Relaxed structures: Mo2RhAl

In Mo2RhAl, a fraction x of the Al atoms was replaced by Ni. Every composition used one cell of 16 atoms with 4 of these sites, and the atoms and the lattice relaxed.

Mo8Rh4Al3Ni (I4/mmm), relaxed in PBEsol:
{"group": "I4/mmm", "cell": {"a": 5.399, "c": 15.763}, "sites": [["Al", "2b", 0, 0, 0.5], ["Al", "4c", 0, 0.5, 0], ["Mo", "16m", 0.247, 0.247, 0.1268], ["Ni", "2a", 0, 0, 0], ["Rh", "4d", 0, 0.5, 0.25], ["Rh", "4e", 0, 0, 0.247]]}

Mo4Rh2AlNi (P4/mmm), relaxed in r2SCAN:
{"group": "P4/mmm", "cell": {"a": 3.808, "c": 7.882}, "sites": [["Al", "1c", 0.5, 0.5, 0], ["Mo", "4i", 0, 0.5, 0.2506], ["Ni", "1a", 0, 0, 0], ["Rh", "1b", 0, 0, 0.5], ["Rh", "1d", 0.5, 0.5, 0.5]]}

Mo4Rh2AlNi (P4/mmm), relaxed in PBEsol:
{"group": "P4/mmm", "cell": {"a": 3.787, "c": 7.852}, "sites": [["Al", "1c", 0.5, 0.5, 0], ["Mo", "4i", 0, 0.5, 0.251], ["Ni", "1a", 0, 0, 0], ["Rh", "1b", 0, 0, 0.5], ["Rh", "1d", 0.5, 0.5, 0.5]]}

Mo8Rh4AlNi3 (I4/mmm), relaxed in PBEsol:
{"group": "I4/mmm", "cell": {"a": 5.371, "c": 15.306}, "sites": [["Al", "2a", 0, 0, 0], ["Mo", "16m", 0.2465, 0.2465, 0.3778], ["Ni", "2b", 0, 0, 0.5], ["Ni", "4c", 0, 0.5, 0], ["Rh", "4d", 0, 0.5, 0.25], ["Rh", "4e", 0, 0, 0.2523]]}
